Relaxed structures: MgCu2SnSe3Te

In MgCu2SnSe3Te, every Cu atom was replaced by Li, Ag or Au. Each began in the structure of MgCu2SnSe3Te, and the atoms and the lattice relaxed within its symmetry.

MgCu2SnSe3Te (Cm), relaxed in LDA+U (VASP):
{"group": "Cm", "cell": {"a": 8.24, "b": 8.225, "c": 7.021, "beta": 125.43}, "sites": [["Cu", "4b", 0.0011, 0.2365, 0.002], ["Mg", "2a", 0.0045, 0.5, 0.5328], ["Se", "2a", 0.1252, 0, 0.2379], ["Se", "4b", 0.148, 0.2464, 0.7935], ["Sn", "2a", 0.0183, 0, 0.5157], ["Te", "2a", 0.112, 0.5, 0.2267]]}

MgCu2SnSe3Te (Cm), relaxed in r2SCAN+SOC (our DFT code):
{"group": "Cm", "cell": {"a": 8.369, "b": 8.34, "c": 7.151, "beta": 125.41}, "sites": [["Cu", "4b", 0.002, 0.237, 0.0022], ["Mg", "2a", 0.0038, 0.5, 0.5318], ["Se", "2a", 0.1262, 0, 0.2424], ["Se", "4b", 0.1461, 0.2466, 0.789], ["Sn", "2a", 0.0181, 0, 0.5164], ["Te", "2a", 0.1141, 0.5, 0.2312]]}

MgCu2SnSe3Te (Cm), relaxed in sX-LDA (VASP):
{"group": "Cm", "cell": {"a": 8.316, "b": 8.238, "c": 7.114, "beta": 125.36}, "sites": [["Cu", "4b", 0.0019, 0.2348, 0.0012], ["Mg", "2a", 0.0046, 0.5, 0.5313], ["Se", "2a", 0.132, 0, 0.2556], ["Se", "4b", 0.1424, 0.246, 0.781], ["Sn", "2a", 0.0162, 0, 0.5157], ["Te", "2a", 0.117, 0.5, 0.2373]]}

MgLi2SnSe3Te (Cm), relaxed in PBEsol (our DFT code):
{"group": "Cm", "cell": {"a": 8.494, "b": 8.341, "c": 7.323, "beta": 124.78}, "sites": [["Li", "4b", 0.0016, 0.2285, 0.0022], ["Mg", "2a", 0.4935, 0, 0.4695], ["Se", "2a", 0.3621, 0.5, 0.731], ["Se", "4b", 0.3612, 0.2567, 0.224], ["Sn", "2a", 0.4843, 0.5, 0.4842], ["Te", "2a", 0.3762, 0, 0.7588]]}

MgLi2SnSe3Te (Cm), relaxed in r2SCAN+SOC (our DFT code):
{"group": "Cm", "cell": {"a": 8.522, "b": 8.376, "c": 7.408, "beta": 124.58}, "sites": [["Li", "4b", 0, 0.2293, 0.0016], ["Mg", "2a", 0.4952, 0, 0.4702], ["Se", "2a", 0.3622, 0.5, 0.7278], ["Se", "4b", 0.3628, 0.2565, 0.2288], ["Sn", "2a", 0.4843, 0.5, 0.4836], ["Te", "2a", 0.3744, 0, 0.7534]]}

MgLi2SnSe3Te (Cm), relaxed in HSE06 (our DFT code):
{"group": "Cm", "cell": {"a": 8.518, "b": 8.37, "c": 7.405, "beta": 124.58}, "sites": [["Li", "4b", 0.4999, 0.2701, 0.0012], ["Mg", "2a", 0.4954, 0, 0.4711], ["Se", "2a", 0.3631, 0.5, 0.7277], ["Se", "4b", 0.3631, 0.257, 0.2294], ["Sn", "2a", 0.4842, 0.5, 0.4833], ["Te", "2a", 0.373, 0, 0.7525]]}

MgAg2SnSe3Te (Cm), relaxed in r2SCAN (our DFT code):
{"group": "Cm", "cell": {"a": 8.649, "b": 8.496, "c": 7.612, "beta": 124.34}, "sites": [["Ag", "4b", 0.4984, 0.2664, 0.9989], ["Mg", "2a", 0.4949, 0, 0.4706], ["Se", "2a", 0.3576, 0.5, 0.718], ["Se", "4b", 0.3688, 0.2559, 0.241], ["Sn", "2a", 0.4846, 0.5, 0.4846], ["Te", "2a", 0.3703, 0, 0.7429]]}

MgAg2SnSe3Te (Cm), relaxed in r2SCAN+SOC (our DFT code):
{"group": "Cm", "cell": {"a": 8.652, "b": 8.494, "c": 7.611, "beta": 124.37}, "sites": [["Ag", "4b", 0.4982, 0.2666, 0.9991], ["Mg", "2a", 0.495, 0, 0.4703], ["Se", "2a", 0.3576, 0.5, 0.7181], ["Se", "4b", 0.3685, 0.2558, 0.2408], ["Sn", "2a", 0.4849, 0.5, 0.4847], ["Te", "2a", 0.3708, 0, 0.7431]]}

MgAu2SnSe3Te (Cm), unstable to distortion according to a learned potential, relaxed in PBEsol (our DFT code):
{"group": "Cm", "cell": {"a": 8.676, "b": 8.562, "c": 7.337, "beta": 126.09}, "sites": [["Au", "4b", 0.4671, 0.248, 0.012], ["Mg", "2a", 0.0723, 0, 0.5432], ["Se", "2a", 0.1409, 0, 0.2445], ["Se", "4b", 0.1123, 0.2551, 0.7631], ["Sn", "2a", 0.0126, 0.5, 0.5062], ["Te", "2a", 0.1611, 0.5, 0.26]]}

MgAu2SnSe3Te (Cm), unstable to distortion according to a learned potential, relaxed in LDA+U (VASP):
{"group": "Cm", "cell": {"a": 8.607, "b": 8.509, "c": 7.266, "beta": 126.12}, "sites": [["Au", "4b", 0.4708, 0.2489, 0.0083], ["Mg", "2a", 0.0682, 0, 0.5429], ["Se", "2a", 0.1381, 0, 0.2452], ["Se", "4b", 0.114, 0.2542, 0.7655], ["Sn", "2a", 0.0104, 0.5, 0.5076], ["Te", "2a", 0.1594, 0.5, 0.2609]]}

MgAu2SnSe3Te (Cm), unstable to distortion according to a learned potential, relaxed in r2SCAN+SOC (our DFT code):
{"group": "Cm", "cell": {"a": 8.698, "b": 8.548, "c": 7.461, "beta": 125.35}, "sites": [["Au", "4b", 0.4338, 0.2522, 0.9729], ["Mg", "2a", 0.0348, 0.5, 0.4662], ["Se", "2a", 0.3972, 0.5, 0.7468], ["Se", "4b", 0.3607, 0.2547, 0.2482], ["Sn", "2a", 0.0146, 0, 0.494], ["Te", "2a", 0.4062, 0, 0.7465]]}

MgAu2SnSe3Te (Cm), unstable to distortion according to a learned potential, relaxed in HSE06 (our DFT code):
{"group": "Cm", "cell": {"a": 8.681, "b": 8.569, "c": 7.491, "beta": 125.02}, "sites": [["Au", "4b", 0.4433, 0.2528, 0.9773], ["Mg", "2a", 0.0294, 0.5, 0.4678], ["Se", "2a", 0.3918, 0.5, 0.7405], ["Se", "4b", 0.3631, 0.2564, 0.2491], ["Sn", "2a", 0.0096, 0, 0.4916], ["Te", "2a", 0.3978, 0, 0.743]]}

MgAu2SnSe3Te (Cm), unstable to distortion according to a learned potential, relaxed in sX-LDA (VASP):
{"group": "Cm", "cell": {"a": 8.534, "b": 8.41, "c": 7.391, "beta": 124.72}, "sites": [["Au", "4b", 0.4769, 0.2555, 0.0065], ["Mg", "2a", 0.0476, 0, 0.5328], ["Se", "2a", 0.1474, 0, 0.2695], ["Se", "4b", 0.1183, 0.2543, 0.7578], ["Sn", "2a", 0.0101, 0.5, 0.5122], ["Te", "2a", 0.1504, 0.5, 0.2612]]}
